Relaxed structures: TaWMo2Se8

Biaxial strain was applied to TaWMo2Se8 in the (010) plane. Positive strain is tensile. Indices refer to the conventional cell of the ordered crystal (Pmm2). The atoms and the rest of the lattice relaxed, so that the only stress is the imposed one.

TaWMo2Se8 (Pmm2), +1% biaxial strain in the (010) plane, relaxed in PBE+D3(BJ) (VASP):
{"group": "Pmm2", "cell": {"a": 3.351, "b": 12.579, "c": 5.811}, "sites": [["Mo", "1a", 0, 0, 0.6661], ["Mo", "1d", 0.5, 0.5, 0.8322], ["Se", "2g", 0, 0.1341, 0.3369], ["Se", "2g", 0, 0.3686, 0.6665], ["Se", "2h", 0.5, 0.1322, 0.8298], ["Se", "2h", 0.5, 0.3687, 0.1664], ["Ta", "1c", 0.5, 0, 0.1683], ["W", "1b", 0, 0.5, 0.3343]]}

TaWMo2Se8 (Pmm2), +2% biaxial strain in the (010) plane, relaxed in PBE+D3(BJ) (VASP):
{"group": "Pmm2", "cell": {"a": 3.384, "b": 12.536, "c": 5.869}, "sites": [["Mo", "1a", 0, 0, 0.6659], ["Mo", "1d", 0.5, 0.5, 0.8321], ["Se", "2g", 0, 0.1336, 0.337], ["Se", "2g", 0, 0.369, 0.6663], ["Se", "2h", 0.5, 0.1316, 0.8298], ["Se", "2h", 0.5, 0.3692, 0.1665], ["Ta", "1c", 0.5, 0, 0.1685], ["W", "1b", 0, 0.5, 0.3343]]}

TaWMo2Se8 (Pmm2), +3% biaxial strain in the (010) plane, relaxed in PBE+D3(BJ) (VASP):
{"group": "Pmm2", "cell": {"a": 3.418, "b": 12.489, "c": 5.926}, "sites": [["Mo", "1a", 0, 0, 0.6656], ["Mo", "1d", 0.5, 0.5, 0.8321], ["Se", "2g", 0, 0.1331, 0.337], ["Se", "2g", 0, 0.3694, 0.6663], ["Se", "2h", 0.5, 0.131, 0.8296], ["Se", "2h", 0.5, 0.3696, 0.1668], ["Ta", "1c", 0.5, 0, 0.1686], ["W", "1b", 0, 0.5, 0.3345]]}

TaWMo2Se8 (Pmm2), +3% biaxial strain in the (010) plane, other dimensions held, relaxed in PBE+D3(BJ) (VASP):
{"group": "Pmm2", "cell": {"a": 3.418, "b": 12.623, "c": 5.926}, "sites": [["Mo", "1a", 0, 0, 0.6655], ["Mo", "1d", 0.5, 0.5, 0.8321], ["Se", "2g", 0, 0.1319, 0.3369], ["Se", "2g", 0, 0.3706, 0.6662], ["Se", "2h", 0.5, 0.1298, 0.8296], ["Se", "2h", 0.5, 0.3708, 0.1668], ["Ta", "1c", 0.5, 0, 0.1687], ["W", "1b", 0, 0.5, 0.3345]]}
